Crystal record: Sr2Ag (C2/m)

The starting structure is a calculated one from the Alexandria database (agm005540603).

Our DFT code relaxed the cell in PBEsol, with our DFT code's soft PAW datasets, plane waves to 420 eV, Gaussian smearing of 0.1 eV. That geometry also served for the hybrid HSE06 (our DFT code). A copy was also relaxed with the machine-learned potential PET-OMAD-S and r2SCAN (our DFT code).

Computing times, on virtual CPUs of a shared AMD EPYC server
Method | k-points | One run
PBEsol (our DFT code) | 9×9×9 | 2.1 min on 1 CPU
mTASK (VASP) | 9×9×9 | not given
r2SCAN (our DFT code) | 9×9×9 | 66 s on 2 CPUs
HSE06 (our DFT code) | 9×9×9 | 56 s on 16 CPUs
PET-OMAD-S | n/a | under 1 s on 1 CPU
One run is the wall time to compute the 6-atom cell from scratch, at fixed geometry with those k-points, plus any analysis of its bands, orbitals and charges, which differs between methods.

HSE06 tends to make a metal's bands too wide and its moments too large, so a GGA is often nearer to measurement. The density of states is a broadened average over interpolated bands, and can be 20% or more from the value at the Fermi level itself.

The crystal is monoclinic (C2/m). Its primitive cell in POSCAR format:
Sr2Ag
1.0
0 -4.2919 0
-7.0027 2.1459 0.0164
-1.4339 2.1459 -7.5022
Sr Ag
4 2
Direct
0.9191 0.2167 0.6214
0.0809 0.7833 0.3786
0.6746 0.266 0.0832
0.3254 0.734 0.9168
0.614 0.5548 0.6732
0.386 0.4452 0.3268

Property | PBEsol | HSE06 | PET-OMAD-S | r2SCAN
Formation energy (eV/atom) | −0.190 | n/a | −0.176 | −0.195
Volume per atom (Å³) | 37.60 | n/a | 37.66 | 39.94
Bulk modulus (GPa) | 19 | n/a | 17 | 19
Density of states at E_F (states/eV per atom) | 0.74 | 0.63 | n/a | 0.75
Shear modulus (GPa) | 10 | n/a | 9 | 10
Debye temperature from elasticity (K) | 155 | n/a | 149 | 154
Highest phonon at Γ (cm⁻¹) | 114 | n/a | 112 | 110

It has no band gap in PBEsol. It has none in HSE06 either.

At 0 K, PBEsol finds no imaginary vibration at the zone centre.